Crystal record: CsMoSO6 (P312)

This crystal was modelled from CsMoTeO6 (P312) by replacing Te by S.

Structure relaxed by r2SCAN in the program VASP. Also run on that structure: the hybrid HSE06 (VASP) and AM05+SOC (VASP). Relaxed separately: PBEsol (VASP).

Computing times, on virtual CPUs of a shared Intel Xeon server
Method | k-points | One run
r2SCAN (VASP) | 7×7×5 | not given
PBEsol (VASP) | 7×7×5 | not given
AM05+SOC (VASP) | 7×7×5 | not given
SCAN (VASP) | 7×7×5 | not given
HSE06 (VASP) | 8×8×6 | not given
PBEsol+DMFT (w2dynamics) | 8×8×6 | 29 min on 8 CPUs
One run is the wall time to compute the 9-atom cell from scratch, at fixed geometry with those k-points, plus any analysis of its bands, orbitals and charges, which differs between methods. HSE06 (VASP) takes its exact exchange from every second k-point along each axis. DMFT's k-points and times are for primitive cells, which can have fewer atoms, and one run covers its bands and all the iterations of its loop.

The formation energy's elemental references include the S8 molecule. The density of states is a broadened average over interpolated bands, and can be 20% or more from the value at the Fermi level itself. The spins were started parallel, and another order may lie lower.

{"space_group": "P312 (No. 149)", "abc_angstrom": [4.957, 4.957, 6.665], "angles": [90, 90, 120], "sites": [["O", "6l", 0.6271, 0.0416, 0.3512], ["Mo", "1d", 0.3333, 0.6667, 0.5], ["S", "1f", 0.6667, 0.3333, 0.5], ["Cs", "1a", 0, 0, 0]]}

At 0 K, the machine-learned potential MACE-MPA-0 finds no imaginary vibration in a supercell of 72 atoms.

Property | Method and value
Band gap (eV) | r2SCAN gives 0.52, HSE06 gives 1.81, PBEsol gives 0.00, AM05+SOC gives 0.00
Formation energy (eV/atom) | r2SCAN gives −1.585
Spin moment per atom (μB) | r2SCAN gives 0.11, HSE06 gives 0.11, PBEsol gives 0.02, AM05+SOC gives 0.05
Volume per atom (Å³) | r2SCAN gives 15.76
Density of states at E_F (states/eV per atom) | PBEsol gives 0.26, AM05+SOC gives 0.26

In r2SCAN the valence edge is mainly Mo d and O p; the conduction edge is mainly Mo d. Dynamical mean-field theory (PBEsol+DMFT in w2dynamics; U = 3.7 eV and J = 0.53 eV on Mo d; a static U of 8 eV on O p and 3 eV on S p) describes the paramagnet at 600 K. Such results depend on U and J, and a gap is typically 0.6 eV off. The paramagnet is an insulator, whose states are 72% Mo d just below the gap and 72% just above. It has a gap of about 0.5 eV and unscreened d moments of up to 0.9 μB.